Relaxed structures: SrGe2

Films of SrGe2 with (11-20) faces were cut to different thicknesses. Each has the bulk's composition, and bare surfaces. The in-plane lattice was held at the bulk's, and all atoms relaxed.

SrGe2 (P-3m1), relaxed in r2SCAN (VASP):
{"group": "P-3m1", "cell": {"a": 4.131, "c": 5.146}, "sites": [["Ge", "2d", "1/3", "2/3", 0.405], ["Sr", "1a", 0, 0, 0]]}

The (11-20) surface of SrGe2 (P-3m1), 4.1 Å film, relaxed in r2SCAN (VASP):
6
Lattice="5.1361 0 0 0 7.1596 0 0 0 15.0549" pbc="T T F"
Ge 2.281 1.2 6.497
Sr 0 3.58 6.507
Ge 2.856 5.959 6.497
Sr 0 0 8.548
Ge 2.856 2.379 8.558
Ge 2.281 4.78 8.558

The (11-20) surface of SrGe2 (P-3m1), 4.1 Å film, relaxed in PBEsol (GPAW):
6
Lattice="5.0574 0 0 0 7.1372 0 0 0 15.0549" pbc="T T F"
Ge 2.259 1.2 6.475
Sr 0 3.569 6.546
Ge 2.798 5.937 6.475
Sr 0 0 8.509
Ge 2.798 2.368 8.579
Ge 2.259 4.769 8.579

The (11-20) surface of SrGe2 (P-3m1), 6.2 Å film, relaxed in r2SCAN (GPAW) (doubtful):
9
Lattice="5.1478 0 0 0 7.1567 0 0 0 17.1097" pbc="T T F"
Ge 2.574 1.275 6.301
Sr 0 3.578 6.251
Ge 2.574 5.882 6.301
Sr 0 0 8.555
Ge 2.574 2.311 8.555
Ge 2.574 4.846 8.555
Ge 2.574 1.275 10.808
Ge 2.574 5.882 10.808
Sr 0 3.578 10.858

The (11-20) surface of SrGe2 (P-3m1), 6.2 Å film, relaxed in PBEsol (GPAW):
9
Lattice="5.0574 0 0 0 7.1372 0 0 0 17.1097" pbc="T T F"
Ge 2.529 1.263 6.278
Ge 2.528 5.875 6.278
Sr 0 3.569 6.358
Sr 0 0 8.555
Ge 2.528 2.291 8.555
Ge 2.529 4.846 8.555
Ge 2.529 1.263 10.832
Sr 0 3.569 10.751
Ge 2.528 5.875 10.832

The (11-20) surface of SrGe2 (P-3m1), 8.2 Å film, relaxed in r2SCAN (VASP):
12
Lattice="5.1361 0 0 0 7.1596 0 0 0 19.1646" pbc="T T F"
Ge 2.619 1.243 6.286
Sr 0 3.58 6.314
Ge 2.518 5.917 6.286
Sr 0 0 8.365
Ge 2.262 2.347 8.503
Ge 2.874 4.812 8.503
Ge 2.874 1.232 10.662
Ge 2.262 5.927 10.662
Sr 0 3.58 10.8
Sr 0 0 12.851
Ge 2.518 2.337 12.879
Ge 2.619 4.822 12.879

The (11-20) surface of SrGe2 (P-3m1), 8.2 Å film, relaxed in PBEsol (GPAW):
12
Lattice="5.0574 0 0 0 7.1372 0 0 0 19.1646" pbc="T T F"
Ge 2.599 1.25 6.277
Ge 2.458 5.887 6.277
Sr 0 3.569 6.357
Sr 0 0 8.391
Ge 2.238 2.333 8.499
Ge 2.82 4.804 8.499
Ge 2.82 1.236 10.665
Ge 2.238 5.902 10.665
Sr 0 3.569 10.773
Sr 0 0 12.808
Ge 2.458 2.319 12.888
Ge 2.599 4.818 12.888

The (11-20) surface of SrGe2 (P-3m1), 10.3 Å film, relaxed in r2SCAN (VASP):
15
Lattice="5.1361 0 0 0 7.1596 0 0 0 21.2194" pbc="T T F"
Ge 2.62 1.236 6.303
Sr 0 3.58 6.326
Ge 2.516 5.924 6.303
Sr 0 0 8.332
Ge 2.241 2.347 8.524
Ge 2.895 4.813 8.524
Ge 3.084 1.165 10.61
Sr 0 3.58 10.61
Ge 2.053 5.995 10.61
Ge 2.241 2.347 12.696
Ge 2.895 4.813 12.696
Sr 0 0 12.888
Ge 2.62 1.236 14.916
Sr 0 3.58 14.893
Ge 2.516 5.924 14.916

The (11-20) surface of SrGe2 (P-3m1), 10.3 Å film, relaxed in PBEsol (GPAW):
15
Lattice="5.0574 0 0 0 7.1372 0 0 0 21.2194" pbc="T T F"
Ge 2.584 1.243 6.294
Ge 2.474 5.894 6.294
Sr 0 3.569 6.374
Sr 0 0 8.331
Ge 2.21 2.334 8.528
Ge 2.848 4.803 8.528
Ge 3.057 1.156 10.61
Sr 0 3.569 10.61
Ge 2.001 5.981 10.61
Ge 2.21 2.334 12.691
Ge 2.848 4.803 12.691
Sr 0 0 12.889
Sr 0 3.569 14.845
Ge 2.584 1.243 14.926
Ge 2.474 5.894 14.926
